Relaxed structures: Ga3NPSb

Films of Ga3NPSb with (100) faces were cut to different thicknesses. Each has the bulk's composition, and bare surfaces. Indices refer to the conventional cell of the ordered crystal (Imm2). The in-plane lattice was held at the bulk's, and all atoms relaxed.

Ga3NPSb (Imm2), relaxed in r2SCAN (our DFT code):
{"group": "Imm2", "cell": {"a": 3.708, "b": 3.852, "c": 16.214}, "sites": [["Ga", "2a", 0, 0, 0.0357], ["Ga", "2a", 0, 0, 0.3191], ["Ga", "2a", 0, 0, 0.6492], ["N", "2b", 0, 0.5, 0.0907], ["P", "2b", 0, 0.5, 0.7327], ["Sb", "2b", 0, 0.5, 0.4225]]}

Ga3NPSb (Imm2), relaxed in PBEsol (our DFT code):
{"group": "Imm2", "cell": {"a": 3.684, "b": 3.845, "c": 16.211}, "sites": [["Ga", "2a", 0, 0, 0.0368], ["Ga", "2a", 0, 0, 0.3189], ["Ga", "2a", 0, 0, 0.6489], ["N", "2b", 0, 0.5, 0.0906], ["P", "2b", 0, 0.5, 0.7323], ["Sb", "2b", 0, 0.5, 0.4225]]}

Ga3NPSb (Imm2), relaxed in r2SCAN+D3(BJ)-ATM (our DFT code):
{"group": "Imm2", "cell": {"a": 3.696, "b": 3.839, "c": 16.146}, "sites": [["Ga", "2b", 0, 0.5, 0.0359], ["Ga", "2b", 0, 0.5, 0.3191], ["Ga", "2b", 0, 0.5, 0.6491], ["N", "2a", 0, 0, 0.0907], ["P", "2a", 0, 0, 0.7326], ["Sb", "2a", 0, 0, 0.4226]]}

Ga3NPSb (Imm2), relaxed in LDA (CP2K):
{"group": "Imm2", "cell": {"a": 3.667, "b": 3.822, "c": 16.081}, "sites": [["Ga", "2b", 0, 0.5, 0.0358], ["Ga", "2b", 0, 0.5, 0.3194], ["Ga", "2b", 0, 0.5, 0.6494], ["N", "2a", 0, 0, 0.0904], ["P", "2a", 0, 0, 0.7327], ["Sb", "2a", 0, 0, 0.4224]]}

The (100) surface of Ga3NPSb (Imm2), 3.7 Å film, relaxed in r2SCAN (our DFT code):
12
Lattice="3.8516 0 0 0 16.2122 0 0 0 14.8361" pbc="T T F"
Sb 0 2.021 5.074
Ga 0 15.758 5.997
P 0 11.963 6.237
N 1.926 15.072 6.166
Ga 1.926 13.24 6.375
Ga 1.926 2.741 6.637
Ga 0 10.847 8.199
Ga 0 5.134 8.461
P 1.926 3.857 8.599
N 0 6.966 8.67
Ga 1.926 7.652 8.839
Sb 1.926 10.127 9.762

The (100) surface of Ga3NPSb (Imm2), 3.7 Å film, relaxed in PBEsol (our DFT code):
12
Lattice="3.8447 0 0 0 16.2101 0 0 0 14.8361" pbc="T T F"
Sb 0 2.04 5.201
P 0 11.947 6.061
Ga 0 15.747 6.084
N 1.922 15.075 6.225
Ga 1.922 13.23 6.308
Ga 1.922 2.748 6.797
Ga 0 10.853 8.039
Ga 0 5.125 8.528
N 0 6.97 8.611
P 1.922 3.842 8.775
Ga 1.922 7.642 8.752
Sb 1.922 10.145 9.635

The (100) surface of Ga3NPSb (Imm2), 3.7 Å film, relaxed in r2SCAN+D3(BJ)-ATM (our DFT code):
12
Lattice="3.8381 0 0 0 16.1513 0 0 0 14.8361" pbc="T T F"
Sb 0 2.013 5.072
Ga 0 15.706 6.032
P 0 11.909 6.229
N 1.919 15.022 6.208
Ga 1.919 13.188 6.39
Ga 1.919 2.73 6.64
Ga 0 10.806 8.197
Ga 0 5.112 8.446
P 1.919 3.833 8.607
N 0 6.946 8.628
Ga 1.919 7.63 8.804
Sb 1.919 10.088 9.764

The (100) surface of Ga3NPSb (Imm2), 3.7 Å film, relaxed in LDA (CP2K):
12
Lattice="3.8227 0 0 0 16.0795 0 0 0 14.8361" pbc="T T F"
Sb 0 2.001 5.1
Ga 0 15.633 6.04
P 0 11.852 6.209
N 1.911 14.959 6.204
Ga 1.911 13.128 6.394
Ga 1.911 2.725 6.662
Ga 0 10.765 8.174
Ga 0 5.088 8.442
P 1.911 3.812 8.628
N 0 6.919 8.632
Ga 1.911 7.593 8.796
Sb 1.911 10.041 9.736

The (100) surface of Ga3NPSb (Imm2), 5.5 Å film, relaxed in r2SCAN (our DFT code):
18
Lattice="3.8516 0 0 0 16.2122 0 0 0 16.6722" pbc="T T F"
Sb 0 1.035 5.904
P 0 12.614 6.23
N 0 6.728 6.717
Ga 1.926 7.393 6.71
Ga 1.926 2.477 6.777
Ga 1.926 13.742 6.877
P 1.926 4.216 8.336
Ga 0 5.649 8.336
Sb 1.926 9.598 8.336
Ga 0 11.467 8.336
N 1.926 15.014 8.336
Ga 0 16.04 8.336
Ga 1.926 13.742 9.795
Ga 1.926 2.477 9.896
N 0 6.728 9.955
Ga 1.926 7.393 9.962
P 0 12.614 10.442
Sb 0 1.035 10.768

The (100) surface of Ga3NPSb (Imm2), 5.5 Å film, relaxed in PBEsol (our DFT code):
18
Lattice="3.8447 0 0 0 16.2101 0 0 0 16.6722" pbc="T T F"
Sb 0 0.992 5.911
P 0 12.597 6.212
N 0 6.751 6.702
Ga 1.922 7.414 6.721
Ga 1.922 2.456 6.849
Ga 1.922 13.729 6.876
P 1.922 4.256 8.336
Ga 0 5.704 8.336
Sb 1.922 9.618 8.336
Ga 0 11.499 8.336
N 1.922 15 8.336
Ga 0 15.989 8.336
Ga 1.922 2.456 9.824
Ga 1.922 13.729 9.796
N 0 6.751 9.971
Ga 1.922 7.414 9.952
P 0 12.597 10.46
Sb 0 0.992 10.761

The (100) surface of Ga3NPSb (Imm2), 5.5 Å film, relaxed in r2SCAN+D3(BJ)-ATM (our DFT code):
18
Lattice="3.8381 0 0 0 16.1513 0 0 0 16.6722" pbc="T T F"
Sb 0 1.02 5.904
P 0 12.564 6.228
N 0 6.705 6.713
Ga 1.919 7.371 6.708
Ga 1.919 2.465 6.786
Ga 1.919 13.692 6.876
P 1.919 4.202 8.336
Ga 0 5.635 8.336
Sb 1.919 9.565 8.336
Ga 0 11.428 8.336
N 1.919 14.959 8.336
Ga 0 15.976 8.336
Ga 1.919 13.692 9.796
Ga 1.919 2.465 9.886
N 0 6.705 9.959
Ga 1.919 7.371 9.964
P 0 12.564 10.444
Sb 0 1.02 10.768

The (100) surface of Ga3NPSb (Imm2), 5.5 Å film, relaxed in LDA (CP2K):
18
Lattice="3.8227 0 0 0 16.0795 0 0 0 16.6722" pbc="T T F"
Sb 0 0.984 5.934
P 0 12.487 6.227
N 0 6.708 6.722
Ga 1.911 7.367 6.723
Ga 1.911 2.437 6.846
Ga 1.911 13.615 6.878
P 1.911 4.215 8.336
Ga 0 5.642 8.336
Sb 1.911 9.541 8.336
Ga 0 11.397 8.336
N 1.911 14.881 8.336
Ga 0 15.866 8.336
Ga 1.911 2.437 9.826
Ga 1.911 13.615 9.794
Ga 1.911 7.367 9.949
N 0 6.708 9.951
P 0 12.487 10.446
Sb 0 0.984 10.739

The (100) surface of Ga3NPSb (Imm2), 7.3 Å film, relaxed in r2SCAN (our DFT code):
24
Lattice="3.8516 0 0 0 16.2122 0 0 0 18.5082" pbc="T T F"
Sb 0 0.968 6.193
P 0 12.911 6.2
Ga 1.926 7.119 6.466
N 0 6.561 6.603
Ga 1.926 2.404 7.062
Ga 1.926 13.848 7.136
Sb 1.926 9.488 7.701
Ga 0 11.268 7.875
Ga 0 5.619 8.271
P 1.926 4.219 8.471
Ga 0 16.003 8.616
N 1.926 14.972 8.679
N 0 6.866 9.829
Ga 1.926 7.896 9.893
P 0 12.325 10.037
Ga 1.926 13.725 10.237
Ga 1.926 3.162 10.633
Sb 0 1.382 10.807
Ga 0 5.742 11.373
Ga 0 10.51 11.447
N 1.926 14.667 11.905
Ga 0 15.225 12.042
P 1.926 4.805 12.308
Sb 1.926 9.074 12.315

The (100) surface of Ga3NPSb (Imm2), 7.3 Å film, relaxed in PBEsol (our DFT code):
24
Lattice="3.8447 0 0 0 16.2101 0 0 0 18.5082" pbc="T T F"
Sb 0 0.882 6.246
P 0 12.961 6.212
Ga 1.922 7.097 6.441
N 0 6.567 6.56
Ga 1.922 2.359 7.11
Ga 1.922 13.883 7.18
Sb 1.922 9.508 7.643
Ga 0 11.306 7.876
Ga 0 5.616 8.223
P 1.922 4.218 8.454
N 1.922 14.98 8.746
Ga 0 15.989 8.707
N 0 6.875 9.763
Ga 1.922 7.884 9.802
P 0 12.323 10.054
Ga 1.922 13.721 10.285
Ga 1.922 3.2 10.633
Sb 0 1.403 10.865
Ga 0 5.777 11.328
Ga 0 10.464 11.398
N 1.922 14.672 11.949
Ga 0 15.202 12.068
P 1.922 4.855 12.296
Sb 1.922 8.987 12.263

The (100) surface of Ga3NPSb (Imm2), 7.3 Å film, relaxed in r2SCAN+D3(BJ)-ATM (our DFT code):
24
Lattice="3.8381 0 0 0 16.1513 0 0 0 18.5082" pbc="T T F"
Sb 0 0.953 6.198
P 0 12.871 6.199
Ga 1.919 7.093 6.466
N 0 6.53 6.6
Ga 1.919 2.391 7.072
Ga 1.919 13.803 7.139
Sb 1.919 9.455 7.7
Ga 0 11.228 7.868
Ga 0 5.594 8.271
P 1.919 4.2 8.48
Ga 0 15.944 8.624
N 1.919 14.921 8.686
N 0 6.845 9.822
Ga 1.919 7.868 9.884
P 0 12.276 10.028
Ga 1.919 13.67 10.238
Ga 1.919 3.152 10.64
Sb 0 1.38 10.808
Ga 0 5.728 11.369
Ga 0 10.467 11.436
N 1.919 14.605 11.908
Ga 0 15.168 12.042
P 1.919 4.795 12.309
Sb 1.919 9.029 12.31

The (100) surface of Ga3NPSb (Imm2), 7.3 Å film, relaxed in LDA (CP2K):
24
Lattice="3.8227 0 0 0 16.0795 0 0 0 18.5082" pbc="T T F"
P 0 12.847 6.223
Sb 0 0.882 6.265
Ga 1.911 7.054 6.463
N 0 6.522 6.6
Ga 1.911 2.345 7.103
Ga 1.911 13.773 7.173
Sb 1.911 9.431 7.658
Ga 0 11.201 7.876
Ga 0 5.555 8.247
P 1.911 4.172 8.469
N 1.911 14.864 8.737
Ga 0 15.871 8.704
N 0 6.824 9.771
Ga 1.911 7.831 9.804
P 0 12.212 10.04
Ga 1.911 13.595 10.261
Ga 1.911 3.161 10.632
Sb 0 1.392 10.85
Ga 0 5.734 11.335
Ga 0 10.384 11.406
N 1.911 14.561 11.908
Ga 0 15.094 12.045
Sb 1.911 8.922 12.243
P 1.911 4.807 12.286
